Relaxed structures: Sn2Pt2S7Se

A uniaxial stress strained Sn2Pt2S7Se along [100]. Positive strain is tensile. Indices refer to the conventional cell of the ordered crystal (Cm). The atoms and the rest of the lattice relaxed, so that the only stress is the imposed one.

Sn2Pt2S7Se (Cm), -3% uniaxial strain along [100], relaxed in r2SCAN+D3(BJ) (VASP):
{"group": "Cm", "cell": {"a": 12.779, "b": 3.627, "c": 12.455, "beta": 116.97}, "sites": [["Pt", "2a", 0.0023, 0, 0.5006], ["Pt", "2a", 0.0029, 0.5, 0.2513], ["S", "2a", 0.114, 0, 0.2284], ["S", "2a", 0.117, 0, 0.7137], ["S", "2a", 0.1248, 0.5, 0.9745], ["S", "2a", 0.3649, 0.5, 0.7707], ["S", "2a", 0.3771, 0, 0.0388], ["S", "2a", 0.3857, 0, 0.5159], ["S", "2a", 0.398, 0.5, 0.286], ["Se", "2a", 0.1229, 0.5, 0.4742], ["Sn", "2a", 0.4949, 0, 0.747], ["Sn", "2a", 0.4955, 0.5, 0.9989]]}

Sn2Pt2S7Se (Cm), -3% uniaxial strain along [100], relaxed in PBE+D3(BJ) (VASP):
{"group": "Cm", "cell": {"a": 12.439, "b": 3.644, "c": 12.519, "beta": 118.76}, "sites": [["Pt", "2a", 0.4967, 0.5, 0.4987], ["Pt", "2a", 0.4972, 0, 0.749], ["S", "2a", 0.1055, 0, 0.7165], ["S", "2a", 0.1182, 0.5, 0.4878], ["S", "2a", 0.1294, 0.5, 0.9654], ["S", "2a", 0.1425, 0, 0.2353], ["S", "2a", 0.3694, 0, 0.0204], ["S", "2a", 0.3775, 0.5, 0.282], ["S", "2a", 0.382, 0.5, 0.7683], ["Se", "2a", 0.3708, 0, 0.522], ["Sn", "2a", 0.0051, 0.5, 0.2526], ["Sn", "2a", 0.0059, 0, 0.0019]]}

Sn2Pt2S7Se (Cm), -1.5% uniaxial strain along [100], relaxed in r2SCAN+D3(BJ) (VASP):
{"group": "Cm", "cell": {"a": 12.974, "b": 3.622, "c": 12.463, "beta": 118.08}, "sites": [["Pt", "2a", 0.0011, 0.5, 0.2505], ["Pt", "2a", 0.0034, 0, 0.5012], ["S", "2a", 0.1115, 0, 0.2298], ["S", "2a", 0.1188, 0, 0.717], ["S", "2a", 0.1242, 0.5, 0.9783], ["S", "2a", 0.3664, 0.5, 0.7672], ["S", "2a", 0.3756, 0, 0.0349], ["S", "2a", 0.3878, 0, 0.5149], ["S", "2a", 0.3976, 0.5, 0.2843], ["Se", "2a", 0.1224, 0.5, 0.4756], ["Sn", "2a", 0.4939, 0.5, 0.9981], ["Sn", "2a", 0.4973, 0, 0.7481]]}

Sn2Pt2S7Se (Cm), -1.5% uniaxial strain along [100], relaxed in PBE+D3(BJ) (VASP):
{"group": "Cm", "cell": {"a": 12.631, "b": 3.637, "c": 12.525, "beta": 119.55}, "sites": [["Pt", "2a", 0.4953, 0.5, 0.4979], ["Pt", "2a", 0.4995, 0, 0.7501], ["S", "2a", 0.106, 0, 0.7176], ["S", "2a", 0.1154, 0.5, 0.4878], ["S", "2a", 0.1311, 0.5, 0.9688], ["S", "2a", 0.1403, 0, 0.238], ["S", "2a", 0.3704, 0, 0.0171], ["S", "2a", 0.3752, 0.5, 0.2793], ["S", "2a", 0.3853, 0.5, 0.7678], ["Se", "2a", 0.3716, 0, 0.5214], ["Sn", "2a", 0.0019, 0.5, 0.2512], ["Sn", "2a", 0.0079, 0, 0.003]]}

Sn2Pt2S7Se (Cm), +1.5% uniaxial strain along [100], relaxed in r2SCAN+D3(BJ) (VASP):
{"group": "Cm", "cell": {"a": 13.368, "b": 3.613, "c": 12.47, "beta": 119.33}, "sites": [["Pt", "2a", 0.0007, 0.5, 0.7503], ["Pt", "2a", 0.4958, 0.5, 0.4982], ["S", "2a", 0.1017, 0, 0.7178], ["S", "2a", 0.1089, 0.5, 0.4865], ["S", "2a", 0.1244, 0.5, 0.9693], ["S", "2a", 0.1304, 0, 0.2364], ["S", "2a", 0.3777, 0, 0.0176], ["S", "2a", 0.3807, 0.5, 0.2794], ["S", "2a", 0.3923, 0.5, 0.7684], ["Se", "2a", 0.3798, 0, 0.5225], ["Sn", "2a", 0.0002, 0.5, 0.2507], ["Sn", "2a", 0.0076, 0, 0.0029]]}

Sn2Pt2S7Se (Cm), +1.5% uniaxial strain along [100], relaxed in PBE+D3(BJ) (VASP):
{"group": "Cm", "cell": {"a": 13.016, "b": 3.625, "c": 12.53, "beta": 120.45}, "sites": [["Pt", "2a", 0.0055, 0, 0.5027], ["Pt", "2a", 0.4984, 0, 0.2489], ["S", "2a", 0.1105, 0, 0.2333], ["S", "2a", 0.1252, 0, 0.7235], ["S", "2a", 0.1275, 0.5, 0.9862], ["S", "2a", 0.3634, 0.5, 0.7595], ["S", "2a", 0.369, 0, 0.0277], ["S", "2a", 0.3883, 0, 0.5117], ["S", "2a", 0.3948, 0.5, 0.2809], ["Se", "2a", 0.1257, 0.5, 0.4795], ["Sn", "2a", 0.0008, 0.5, 0.7502], ["Sn", "2a", 0.4907, 0.5, 0.9961]]}

Sn2Pt2S7Se (Cm), +3% uniaxial strain along [100], relaxed in r2SCAN+D3(BJ) (VASP):
{"group": "Cm", "cell": {"a": 13.566, "b": 3.61, "c": 12.472, "beta": 119.81}, "sites": [["Pt", "2a", 0.0011, 0.5, 0.7506], ["Pt", "2a", 0.4957, 0.5, 0.4981], ["S", "2a", 0.101, 0, 0.7188], ["S", "2a", 0.1076, 0.5, 0.4872], ["S", "2a", 0.1238, 0.5, 0.9708], ["S", "2a", 0.129, 0, 0.2377], ["S", "2a", 0.3787, 0, 0.0162], ["S", "2a", 0.3812, 0.5, 0.2782], ["S", "2a", 0.3937, 0.5, 0.7674], ["Se", "2a", 0.381, 0, 0.5216], ["Sn", "2a", 0.0077, 0, 0.0031], ["Sn", "2a", 0.4996, 0, 0.2504]]}

Sn2Pt2S7Se (Cm), +3% uniaxial strain along [100], relaxed in PBE+D3(BJ) (VASP):
{"group": "Cm", "cell": {"a": 13.208, "b": 3.621, "c": 12.53, "beta": 120.8}, "sites": [["Pt", "2a", 0.0021, 0.5, 0.7514], ["Pt", "2a", 0.4944, 0.5, 0.4972], ["S", "2a", 0.1045, 0, 0.7199], ["S", "2a", 0.1102, 0.5, 0.4887], ["S", "2a", 0.1304, 0.5, 0.9736], ["S", "2a", 0.1349, 0, 0.2415], ["S", "2a", 0.3735, 0, 0.0126], ["S", "2a", 0.3752, 0.5, 0.2756], ["S", "2a", 0.3912, 0.5, 0.7661], ["Se", "2a", 0.3757, 0, 0.5199], ["Sn", "2a", 0.0097, 0, 0.0042], ["Sn", "2a", 0.4983, 0, 0.2493]]}

Sn2Pt2S7Se (Cm), +3% uniaxial strain along [100], other dimensions held, relaxed in r2SCAN+D3(BJ) (VASP):
{"group": "Cm", "cell": {"a": 13.566, "b": 3.617, "c": 12.561, "beta": 119.53}, "sites": [["Pt", "2a", 0.0005, 0.5, 0.7501], ["Pt", "2a", 0.496, 0.5, 0.4983], ["S", "2a", 0.0999, 0, 0.7174], ["S", "2a", 0.1074, 0.5, 0.4865], ["S", "2a", 0.1221, 0.5, 0.9685], ["S", "2a", 0.1286, 0, 0.2359], ["S", "2a", 0.3795, 0, 0.0183], ["S", "2a", 0.3828, 0.5, 0.2803], ["S", "2a", 0.3938, 0.5, 0.7682], ["Se", "2a", 0.3818, 0, 0.5228], ["Sn", "2a", 0.0006, 0.5, 0.2511], ["Sn", "2a", 0.007, 0, 0.0026]]}

Sn2Pt2S7Se (Cm), +3% uniaxial strain along [100], other dimensions held, relaxed in PBE+D3(BJ) (VASP):
{"group": "Cm", "cell": {"a": 13.208, "b": 3.631, "c": 12.623, "beta": 120.78}, "sites": [["Pt", "2a", 0.0052, 0, 0.5026], ["Pt", "2a", 0.4986, 0, 0.2491], ["S", "2a", 0.109, 0, 0.2337], ["S", "2a", 0.1233, 0, 0.7228], ["S", "2a", 0.126, 0.5, 0.9858], ["S", "2a", 0.3652, 0.5, 0.7598], ["S", "2a", 0.3712, 0, 0.0282], ["S", "2a", 0.3898, 0, 0.5114], ["S", "2a", 0.3965, 0.5, 0.281], ["Se", "2a", 0.1236, 0.5, 0.4795], ["Sn", "2a", 0.0006, 0.5, 0.7499], ["Sn", "2a", 0.4912, 0.5, 0.9963]]}
